Relaxed structures: Ca2MgSbBi

One point defect at a time was put into Ca2MgSbBi: Mg vacancy; Ca-on-Mg antisite; Sb vacancy. The perfect cell has 30 atoms. Its lattice was held, and the atoms relaxed.

A neutral Mg vacancy in Ca2MgSbBi (Cmc21), 30-atom cell, relaxed in r2SCAN:
29
Lattice="4.692 0 -7.4074 -7.0379 8.8097 0 7.0379 8.8097 0" pbc="T T T"
Ca 6.951 8.441 -7.384
Ca 4.672 17.295 -7.38
Mg 0.046 10.503 -6.167
Mg 9.362 10.518 -6.128
Mg 4.668 10.576 -6.105
Sb 0.021 7.634 -5.456
Bi 4.706 3.047 -5.344
Sb 4.674 7.675 -5.253
Sb 9.37 7.676 -5.305
Bi 7.042 11.932 -5.278
Ca 7.015 5.355 -5.17
Bi 2.325 11.923 -5.225
Ca 4.693 14.189 -5.214
Ca 2.35 5.34 -5.033
Ca 7.027 9.147 -3.655
Ca -2.161 9.023 -3.608
Ca 2.167 9.028 -3.586
Mg 4.642 7.074 -2.406
Mg 2.382 15.886 -2.442
Bi -2.187 5.81 -1.892
Bi 2.218 5.777 -1.722
Bi -0.001 14.532 -1.664
Sb -4.656 9.941 -1.626
Sb 4.662 9.95 -1.592
Ca -0.007 3.471 -1.512
Sb -0.003 10.125 -1.531
Ca 2.398 12.304 -1.509
Ca -2.381 12.298 -1.396
Ca -2.233 8.382 -0.014

A neutral Mg vacancy in Ca2MgSbBi (Cmc21), 30-atom cell, relaxed in PBEsol:
29
Lattice="4.6914 0 -7.1757 -7.0371 8.7328 0 7.0371 8.7328 0" pbc="T T T"
Ca 6.952 8.429 -7.158
Ca 4.666 17.183 -7.149
Mg 0.033 10.414 -5.923
Mg 9.365 10.426 -5.879
Mg 4.674 10.496 -5.87
Sb 0.022 7.527 -5.316
Sb 9.372 7.572 -5.166
Bi 4.707 3.039 -5.101
Ca 7.015 5.319 -5.099
Sb 4.679 7.591 -5.119
Bi 7.045 11.85 -5.056
Ca 4.685 14.065 -5.085
Ca 2.371 5.311 -5.028
Bi 2.321 11.836 -5.024
Ca -2.172 8.883 -3.491
Ca 2.181 8.899 -3.474
Ca 7.029 8.998 -3.536
Mg 4.636 6.978 -2.261
Mg 2.39 15.706 -2.274
Bi -2.151 5.765 -1.754
Bi 2.165 5.745 -1.684
Sb -4.662 9.865 -1.614
Sb 4.665 9.882 -1.582
Bi -0.004 14.356 -1.568
Ca -0.002 3.429 -1.489
Sb -0.001 10.078 -1.54
Ca 2.426 12.205 -1.453
Ca -2.418 12.199 -1.437
Ca -2.237 8.41 -0.004

A neutral Ca-on-Mg antisite in Ca2MgSbBi (Cmc21), 30-atom cell, relaxed in r2SCAN:
30
Lattice="4.692 0 -7.4074 -7.0379 8.8097 0 7.0379 8.8097 0" pbc="T T T"
Ca 2.29 8.445 -7.386
Ca 7.092 8.399 -7.377
Mg -0.009 10.572 -6.223
Mg 9.379 10.56 -6.178
Mg 4.704 10.542 -6.148
Bi 4.694 3.169 -5.432
Bi 2.347 11.948 -5.379
Sb -0.021 7.722 -5.329
Sb 4.68 7.691 -5.333
Sb 9.415 7.696 -5.296
Bi 7.033 11.945 -5.284
Ca 2.35 5.373 -5.219
Ca 7.054 5.372 -5.162
Ca 4.663 14.173 -5.082
Ca 7.036 9.161 -3.681
Ca -2.356 9.316 -3.728
Ca 2.359 9.275 -3.71
Mg 4.659 7.063 -2.491
Mg 2.388 15.896 -2.464
Ca -0.007 6.993 -2.363
Bi 0.007 14.537 -1.753
Bi 2.464 5.551 -1.56
Sb 4.672 9.928 -1.601
Sb -4.676 9.951 -1.635
Sb 0.008 9.982 -1.572
Bi -2.469 5.547 -1.516
Ca 0 3.365 -1.436
Ca -2.248 12.271 -1.342
Ca 2.25 12.257 -1.314
Ca 0.004 17.209 -0.017

A neutral Ca-on-Mg antisite in Ca2MgSbBi (Cmc21), 30-atom cell, relaxed in PBEsol:
30
Lattice="4.6914 0 -7.1757 -7.0371 8.7328 0 7.0371 8.7328 0" pbc="T T T"
Ca 2.284 8.42 -7.16
Ca 7.093 8.394 -7.154
Mg -0.004 10.508 -5.975
Mg 4.699 10.473 -5.918
Mg 9.379 10.499 -5.942
Bi 4.695 3.168 -5.16
Sb -0.017 7.63 -5.182
Sb 4.683 7.596 -5.216
Sb 9.407 7.613 -5.169
Ca 2.339 5.341 -5.089
Ca 7.059 5.345 -5.056
Bi 2.349 11.871 -5.118
Bi 7.029 11.87 -5.068
Ca 4.674 14.076 -5.048
Ca 7.036 9.038 -3.577
Ca -2.356 9.149 -3.609
Ca 2.358 9.112 -3.599
Mg 4.669 6.983 -2.375
Mg 2.379 15.74 -2.345
Ca -0.009 6.903 -2.213
Sb -4.678 9.894 -1.618
Sb 0.003 9.903 -1.564
Sb 4.676 9.867 -1.595
Bi 0.007 14.391 -1.6
Bi 2.467 5.474 -1.457
Ca -0.003 3.325 -1.44
Bi -2.473 5.466 -1.432
Ca -2.248 12.136 -1.392
Ca 2.251 12.123 -1.389
Ca 0.007 17.139 -0.013

A neutral Sb vacancy in Ca2MgSbBi (Cmc21), 30-atom cell, relaxed in r2SCAN:
29
Lattice="4.692 0 -7.4074 -7.0379 8.8097 0 7.0379 8.8097 0" pbc="T T T"
Ca 4.662 17.256 -7.336
Mg 4.757 10.581 -6.221
Mg 9.334 10.546 -6.135
Mg 0.029 10.387 -6.045
Bi 4.722 3.079 -5.382
Bi 2.347 11.917 -5.444
Sb 4.721 7.699 -5.296
Sb 9.363 7.67 -5.27
Bi 7.036 12.037 -5.31
Ca 2.456 5.335 -5.189
Ca 7.047 5.33 -4.969
Ca 4.578 14.123 -4.974
Ca 2.404 9.228 -3.68
Ca 7.04 9.261 -3.667
Ca -2.416 9.215 -3.645
Mg -0.075 7.039 -2.899
Mg 4.722 7.095 -2.452
Mg 2.328 15.889 -2.402
Bi 2.302 5.725 -1.879
Sb 0.021 9.941 -1.679
Sb 4.69 9.945 -1.559
Bi -0.002 14.496 -1.55
Bi -2.345 5.718 -1.547
Sb -4.705 9.914 -1.519
Ca 0.02 3.473 -1.376
Ca -2.382 12.274 -1.442
Ca 2.349 12.256 -1.351
Ca 2.314 8.319 -0.036
Ca -2.246 8.5 -0.012

A neutral Sb vacancy in Ca2MgSbBi (Cmc21), 30-atom cell, relaxed in PBEsol:
29
Lattice="4.6914 0 -7.1757 -7.0371 8.7328 0 7.0371 8.7328 0" pbc="T T T"
Ca 4.604 17.142 -7.03
Mg 4.805 10.569 -6.06
Mg 9.295 10.5 -5.876
Mg 0.016 9.957 -5.469
Bi 2.283 11.738 -5.277
Ca 2.581 5.311 -5.182
Sb 4.806 7.625 -5.158
Bi 4.756 2.987 -5.128
Sb 9.264 7.582 -5.114
Bi 7.044 12.057 -5.053
Ca 4.451 14.001 -4.955
Ca 7.039 5.267 -4.813
Ca 2.574 9.089 -3.528
Ca 7.045 9.193 -3.525
Ca -2.596 9.067 -3.437
Mg -0.051 7.109 -3.179
Mg 4.776 6.995 -2.317
Mg 2.255 15.721 -2.232
Bi 2.249 5.738 -1.935
Sb 0.037 9.91 -1.756
Bi -2.264 5.749 -1.616
Sb 4.729 9.899 -1.498
Ca -2.454 12.151 -1.496
Ca 0.038 3.47 -1.373
Ca 2.412 12.157 -1.416
Sb -4.746 9.806 -1.312
Bi -0.019 14.277 -1.323
Ca 2.298 8.292 -0.072
Ca -2.166 8.494 -0.002
